Relaxed structures: CoNiSi4

A uniaxial stress strained CoNiSi4 along [110]. Positive strain is tensile. The atoms and the rest of the lattice relaxed, so that the only stress is the imposed one.

CoNiSi4 (I41/amd), relaxed in PBE (VASP):
{"group": "I4_1/amd", "origin": 2, "cell": {"a": 5.388, "c": 10.726}, "sites": [["Co", "4b", 0, 0.25, 0.375], ["Ni", "4a", 0, 0.25, 0.875], ["Si", "16f", 0.2463, 0, 0.5]]}

CoNiSi4 (I41/amd), -1.6% uniaxial strain along [110], relaxed in PBE (VASP):
{"group": "Fddd", "origin": 2, "cell": {"a": 7.498, "b": 7.619, "c": 10.835}, "sites": [["Co", "8b", 0.125, 0.125, 0.625], ["Ni", "8a", 0.125, 0.125, 0.125], ["Si", "32h", 0.1233, 0.3733, 0.7489]]}

CoNiSi4 (I41/amd), -0.8% uniaxial strain along [110], relaxed in PBE (VASP):
{"group": "Fddd", "origin": 2, "cell": {"a": 7.559, "b": 7.619, "c": 10.778}, "sites": [["Co", "8b", 0.125, 0.125, 0.625], ["Ni", "8a", 0.125, 0.125, 0.125], ["Si", "32h", 0.1232, 0.3732, 0.7495]]}

CoNiSi4 (I41/amd), +0.8% uniaxial strain along [110], relaxed in PBE (VASP):
{"group": "Fddd", "origin": 2, "cell": {"a": 7.622, "b": 7.681, "c": 10.677}, "sites": [["Co", "8a", 0.125, 0.125, 0.125], ["Ni", "8b", 0.125, 0.125, 0.625], ["Si", "32h", 0.1231, 0.3731, 0.2496]]}

CoNiSi4 (I41/amd), +1.6% uniaxial strain along [110], relaxed in PBE (VASP):
{"group": "Fddd", "origin": 2, "cell": {"a": 7.624, "b": 7.742, "c": 10.631}, "sites": [["Co", "8a", 0.125, 0.125, 0.125], ["Ni", "8b", 0.125, 0.125, 0.625], ["Si", "32h", 0.123, 0.373, 0.2492]]}

CoNiSi4 (I41/amd), +1.6% uniaxial strain along [110], other dimensions held, relaxed in PBE (VASP):
{"group": "Fddd", "origin": 2, "cell": {"a": 7.62, "b": 7.742, "c": 10.726}, "sites": [["Co", "8a", 0.125, 0.125, 0.125], ["Ni", "8b", 0.125, 0.125, 0.625], ["Si", "32h", 0.123, 0.373, 0.2491]]}
